Relaxed structures: AlTaO4

Films of AlTaO4 with (100) faces were cut to different thicknesses. Each has the bulk's composition, and bare surfaces. The in-plane lattice was held at the bulk's, and all atoms relaxed.

The (100) surface of AlTaO4 (I-4m2), 3.8 Å film, relaxed in LDA (VASP):
12
Lattice="3.7836 0 0 0 9.4329 0 0 0 14.8918" pbc="T T F"
O 1.892 3.068 5.981
O 0 5.136 6.493
O 0 8.741 6.52
Al 1.892 4.778 6.659
O 1.892 6.584 6.98
Ta 0 7.066 7.232
Ta 1.892 2.35 7.659
O 0 1.867 7.911
Al 0 0.062 8.233
O 1.892 0.42 8.399
O 1.892 4.025 8.372
O 0 7.785 8.911

The (100) surface of AlTaO4 (I-4m2), 5.7 Å film, relaxed in LDA (VASP):
18
Lattice="3.7836 0 0 0 9.4329 0 0 0 16.7836" pbc="T T F"
O 1.892 6.686 6.126
O 0 5.064 6.19
O 1.892 2.977 6.549
Al 1.892 4.698 6.591
Ta 0 7.021 6.577
O 0 8.836 6.802
Al 0 0.27 8.392
O 1.892 0.494 8.392
O 0 2.051 8.392
Ta 1.892 2.506 8.392
O 1.892 4.669 8.392
O 0 6.701 8.392
O 0 8.836 9.982
O 1.892 2.977 10.235
Al 1.892 4.698 10.192
Ta 0 7.021 10.207
O 0 5.064 10.594
O 1.892 6.686 10.658

The (100) surface of AlTaO4 (I-4m2), 7.6 Å film, relaxed in LDA (VASP):
24
Lattice="3.7836 0 0 0 9.4329 0 0 0 18.6754" pbc="T T F"
O 1.892 3.002 6.304
O 0 5.124 6.322
O 1.892 6.662 6.444
Al 1.892 4.767 6.61
O 0 8.911 6.553
Ta 0 7.114 6.81
Ta 1.892 2.343 8.018
O 0 1.881 8.2
O 1.892 0.34 8.322
Al 0 0.005 8.447
O 1.892 4.361 8.391
O 0 7.371 8.615
O 1.892 2.654 10.061
Al 1.892 4.722 10.228
O 0 9.078 10.284
O 0 5.057 10.354
O 1.892 6.597 10.475
Ta 0 7.06 10.657
Ta 1.892 2.397 11.866
Al 0 0.051 12.066
O 1.892 4.195 12.122
O 0 1.945 12.231
O 1.892 0.408 12.353
O 0 7.719 12.371
